Relaxed structures: HfTiPt2Se8

In a sheet of HfTiPt2Se8, one Pt atom in 4 (site 1 of 2) was replaced by Al, Ga or Nb. All runs used one cell of 24 atoms, in which the atoms and the in-plane lattice relaxed.

A sheet of HfTiPt2Se8, relaxed in PBEsol (our DFT code):
24
Lattice="6.9497 6.2341 0 -6.9589 6.2443 0 0 0 16.3107" pbc="T T F"
Se -0.055 4.214 6.539
Se -1.762 7.425 6.542
Se 5.192 7.419 6.542
Se -0.059 10.453 6.539
Se -5.105 7.189 6.688
Se 1.849 7.184 6.688
Se -3.544 4.033 6.76
Se 3.411 4.027 6.76
Pt 1.578 3.015 8.126
Pt -3.325 6.15 8.117
Pt 3.63 6.145 8.117
Pt 1.574 9.254 8.126
Hf -0.158 0.192 8.222
Ti -1.555 3.328 8.191
Hf -0.163 6.431 8.222
Ti -1.559 9.568 8.191
Se -3.507 8.265 9.427
Se 3.447 8.26 9.427
Se -5.118 5.096 9.508
Se 1.836 5.09 9.508
Se -0.072 2.142 9.887
Se -1.759 5.123 9.857
Se 5.196 5.118 9.857
Se -0.077 8.381 9.887

A sheet of HfTiPt2Se8, relaxed in r2SCAN (VASP):
24
Lattice="7.1203 6.375 0 -7.1153 6.3693 0 0 0 16.3107" pbc="T T F"
Se -0.039 4.25 6.525
Se -0.036 10.622 6.525
Se -1.822 7.536 6.572
Se 5.296 7.539 6.572
Se -5.236 7.474 6.735
Se 1.881 7.477 6.735
Se -3.599 4.241 6.832
Se 3.518 4.244 6.832
Hf -0.122 6.354 8.15
Hf 6.996 6.357 8.15
Ti -1.578 3.167 8.153
Pt 1.677 3.196 8.158
Pt -3.475 6.377 8.158
Pt 3.643 6.38 8.158
Ti -1.576 9.54 8.153
Pt 1.68 9.568 8.158
Se -3.6 8.516 9.488
Se 3.518 8.518 9.488
Se -5.235 5.284 9.587
Se 1.883 5.286 9.587
Se -1.821 5.203 9.732
Se 5.296 5.205 9.732
Se -0.037 2.114 9.775
Se -0.034 8.487 9.775

Al substituting for Pt (site 1 of 2) in a sheet of HfTiPt2Se8, 1 in 4, relaxed in PBEsol (our DFT code):
24
Lattice="7.0943 6.2146 0 -6.9662 6.0691 0 0 0 16.3107" pbc="T T F"
Se -0.008 4.088 6.581
Se 3.509 4.109 6.56
Se -1.75 7.262 6.566
Se 5.292 7.351 6.554
Se 0.048 10.212 6.594
Se -3.58 3.979 6.688
Se -5.091 7.04 6.713
Se 1.978 7.104 6.668
Pt 3.755 6.067 8.131
Pt 1.766 9.141 8.134
Ti -1.751 9.391 8.111
Al 1.756 3.022 8.162
Ti -1.663 3.283 8.155
Pt -3.297 6.005 8.16
Hf -0.022 6.318 8.211
Hf 6.926 6.306 8.201
Se 3.61 8.157 9.499
Se -5.091 4.96 9.566
Se 1.956 5.065 9.579
Se -3.409 8.065 9.59
Se -0.033 2.127 9.796
Se 0.03 8.317 9.799
Se -1.678 5.05 9.859
Se 5.314 5.057 9.856

Al substituting for Pt (site 1 of 2) in a sheet of HfTiPt2Se8, 1 in 4, relaxed in r2SCAN (VASP):
24
Lattice="7.2119 6.3057 0 -7.1327 6.2163 0 0 0 16.3107" pbc="T T F"
Se -0.016 4.154 6.589
Se 3.565 4.213 6.607
Se -1.829 7.378 6.588
Se 5.378 7.409 6.6
Se 0.02 10.369 6.605
Se -5.228 7.283 6.698
Se 1.967 7.326 6.689
Se -3.612 4.135 6.753
Pt 3.72 6.227 8.141
Ti -1.862 9.486 8.133
Al 1.794 3.12 8.154
Ti -1.645 3.183 8.159
Pt -3.464 6.219 8.169
Hf 7.157 6.283 8.151
Hf -0.035 6.368 8.189
Pt 1.812 9.381 8.152
Se 3.623 8.325 9.521
Se -5.203 5.112 9.624
Se 1.938 5.173 9.59
Se -3.547 8.284 9.621
Se -0.01 2.115 9.739
Se 0.012 8.446 9.725
Se -1.788 5.143 9.761
Se 5.375 5.176 9.772

Ga substituting for Pt (site 1 of 2) in a sheet of HfTiPt2Se8, 1 in 4, relaxed in PBEsol (our DFT code):
24
Lattice="7.1251 6.2226 0 -6.997 6.0783 0 0 0 16.3107" pbc="T T F"
Se 3.566 4.148 6.534
Se -1.778 7.276 6.549
Se -0.041 4.111 6.57
Se 5.336 7.36 6.562
Se 0.06 10.236 6.595
Se -3.593 3.971 6.698
Se -5.113 7.028 6.74
Se 1.989 7.117 6.671
Pt 3.778 6.085 8.124
Pt 1.771 9.155 8.133
Ti -1.757 9.418 8.079
Ga 1.756 2.998 8.208
Ti -1.66 3.284 8.153
Pt -3.305 6.007 8.161
Hf -0.046 6.34 8.189
Hf 6.95 6.313 8.23
Se 1.96 5.103 9.546
Se 3.621 8.177 9.494
Se -5.106 4.965 9.567
Se -3.372 8.052 9.592
Se -0.096 2.106 9.843
Se 0.026 8.329 9.79
Se 5.323 5.045 9.851
Se -1.671 5.058 9.853

Ga substituting for Pt (site 1 of 2) in a sheet of HfTiPt2Se8, 1 in 4, relaxed in r2SCAN (VASP):
24
Lattice="7.242 6.3171 0 -7.1538 6.2187 0 0 0 16.3107" pbc="T T F"
Se -0.058 4.174 6.574
Se 3.631 4.244 6.581
Se -1.844 7.394 6.572
Se 5.413 7.433 6.595
Se 0.039 10.403 6.623
Se -3.638 4.118 6.735
Se -5.245 7.251 6.739
Se 1.988 7.318 6.688
Ti -1.673 3.233 8.146
Pt 3.759 6.238 8.134
Pt 1.824 9.379 8.145
Ti -1.84 9.524 8.101
Ga 1.822 3.086 8.209
Pt -3.454 6.197 8.169
Hf 7.13 6.337 8.2
Hf -0.055 6.388 8.158
Se 3.643 8.338 9.515
Se -5.221 5.107 9.6
Se 1.954 5.202 9.556
Se -3.486 8.243 9.625
Se 0.024 8.449 9.716
Se -0.076 2.112 9.785
Se -1.764 5.152 9.773
Se 5.382 5.16 9.791

Nb substituting for Pt (site 1 of 2) in a sheet of HfTiPt2Se8, 1 in 4, spin-polarized, relaxed in PBEsol (our DFT code):
24
Lattice="7.079 6.1357 0 -7.0814 6.1375 0 0 0 16.3107" pbc="T T F"
Se 3.514 4.097 6.388
Se -0.036 4.11 6.497
Se -1.954 7.259 6.546
Se -5.164 7.24 6.58
Se -0.037 10.111 6.602
Se 1.806 7.139 6.704
Se 5.275 7.055 6.712
Se -3.522 4.021 6.853
Ti -1.472 2.962 8.137
Nb 1.817 3.394 8.144
Pt 3.511 5.94 8.117
Hf -6.762 6.021 8.141
Ti -2.006 9.426 8.142
Pt -3.53 6.122 8.183
Hf -0.268 6.335 8.199
Pt 1.721 9.15 8.182
Se 3.563 8.055 9.461
Se -3.593 8.201 9.627
Se -1.887 4.957 9.711
Se 5.307 5.13 9.714
Se -0.143 8.339 9.749
Se 0.103 2.063 9.753
Se -5.101 4.948 9.79
Se 1.749 5.206 9.799

Nb substituting for Pt (site 1 of 2) in a sheet of HfTiPt2Se8, 1 in 4, spin-polarized, relaxed in r2SCAN (VASP):
24
Lattice="7.2 6.2467 0 -7.2186 6.2671 0 0 0 16.3107" pbc="T T F"
Se 3.592 4.198 6.424
Se -0.027 4.165 6.542
Se -5.293 7.368 6.612
Se -1.986 7.371 6.568
Se -0.03 10.318 6.633
Se 5.35 7.213 6.718
Se 1.843 7.294 6.707
Se -3.608 4.128 6.837
Pt 3.568 6.107 8.124
Hf -6.958 6.165 8.142
Ti -1.552 3.038 8.154
Nb 1.887 3.428 8.157
Pt -3.612 6.236 8.176
Hf -0.244 6.436 8.17
Pt 1.765 9.33 8.174
Ti -2.036 9.573 8.15
Se 3.59 8.22 9.479
Se -3.65 8.337 9.624
Se 0.075 2.11 9.732
Se -5.235 5.071 9.746
Se -1.916 5.099 9.687
Se 5.375 5.216 9.695
Se -0.117 8.468 9.704
Se 1.785 5.286 9.775
